Orthorhombic BaInCoO4 from first principles

The starting structure is that of SrTlVO4 (P212121), with V replaced by Co, Tl replaced by In, and Sr replaced by Ba.

VASP relaxed the atoms and the lattice in PBE+U, with PBE PAW potentials (O, Co, In_d, Ba_sv_GW), a 520 eV cutoff, Gaussian smearing of 0.05 eV, U = 3.32 eV on Co d and 4×4×2 k-points along the computed cell's own vectors. r2SCAN was run once at that geometry, with no U, from the same starting spins. The spins are collinear and spin–orbit coupling is left out, so no moment has an orbital part. An atom's moment is the part within a sphere round it, so the atoms' moments needn't add up to the cell's. In a test, such moments on V to Ni lay typically 0.2 to 0.4 μB from measured ordered moments. In a test, a search of spin orders like the one below ended with antiparallel spins for three in four known antiferromagnets, and with parallel ones for seven in eight ferromagnets.

Computing times, on virtual CPUs of a shared Intel Xeon server
Method | k-points | Work | Runs | Total CPU time
PBE+U (VASP) | 4×4×2 | 1 cell of 28 atoms, relaxed | 21 | 36 h
r2SCAN (VASP) | 4×4×2 | 1 cell of 28 atoms, fixed geometry | 1 | 3 h
A total includes any relaxation, mostly from another method's geometry, and further runs for band edges, spin states, other properties or references, whose cells and meshes can differ.

The atoms moved far, or the cell changed much in shape, as it relaxed. So its bonds may not be those of the starting structure. The PBE+U formation energy is against the pure elements, each relaxed by the same method but with no U on Co. It includes the fitted corrections of Wang et al. (2021) that the Materials Project uses: −0.687 eV for each O and −1.638 eV for each Co. In a test on known compounds, such values lay typically 0.05 eV per atom from measured enthalpies, and over 0.18 in one case of ten. It doesn't show whether the crystal is stable against other compounds.

Net spin moment of the 28-atom cell: PBE+U gives 0.00 μB, r2SCAN gives 0.00 μB
Formation energy: PBE+U gives −2.004 eV/atom
Volume: PBE+U gives 17.55 Å³ per atom

In PBE+U the state given has antiparallel spins that cancel, and a gap at the computed k-points. Its spins started with sizes of 4 μB on Co. The crystal was first relaxed from a start with parallel spins, and two other patterns of signs were then tried at that geometry. The lower lay 3 meV per atom of Co below the first state, so it was relaxed in its turn and is the one given. The first had parallel spins, with a net moment of 16.00 μB for this cell. So small a difference leaves the true order open. The same was done from low starting moments on Co, which ended 43 meV per atom higher, with up to 1.8 μB on Co. The relaxation kept the symmetry of the atoms and their starting spins. Any distortions of under 0.02 Å were then averaged out.

The crystal is orthorhombic (P212121). Its 28-atom cell in extended XYZ format, in Å:
28
Lattice="5.8693 0 0 0 6.4928 0 0 0 12.8955" pbc="T T T"
O 1.598 3.288 2.2
O 3.468 0.75 0.175
O 4.543 3.201 8.39
O 0.533 2.497 12.721
O 1.327 6.448 10.953
O 4.533 6.452 10.695
O 1.336 3.205 8.648
O 1.608 0.045 4.505
O 3.243 4.228 12.026
O 0.308 5.511 0.87
O 4.271 0.041 4.248
O 2.402 3.996 6.273
O 4.261 3.291 1.942
O 5.336 5.743 6.623
O 5.561 2.265 5.578
O 2.626 0.982 7.318
Co 2.947 2.729 7.782
Co 2.923 5.975 11.561
Co 0.012 0.517 5.113
Co 5.857 3.764 1.334
In 2.69 2.683 0.448
In 5.625 0.563 12.448
In 3.179 5.93 6
In 0.245 3.809 6.895
Ba 0.155 0.813 8.65
Ba 5.714 4.059 10.693
Ba 2.779 5.68 2.202
Ba 3.09 2.434 4.246

Spin moments in μB, in the same order of atoms:
PBE+U: 0.17 −0.09 0.25 0.09 −0.25 −0.17 0.17 −0.25 −0.21 0.21 −0.17 0.09 0.25 −0.09 −0.21 0.21 2.98 −2.98 −2.98 2.98 −0.02 0.02 0.02 −0.02 0.00 0.00 0.00 0.00
r2SCAN: 0.19 −0.10 0.29 0.10 −0.29 −0.19 0.19 −0.29 −0.24 0.24 −0.19 0.10 0.29 −0.10 −0.24 0.24 2.93 −2.93 −2.93 2.93 −0.02 0.02 0.02 −0.02 0.00 0.00 0.00 0.00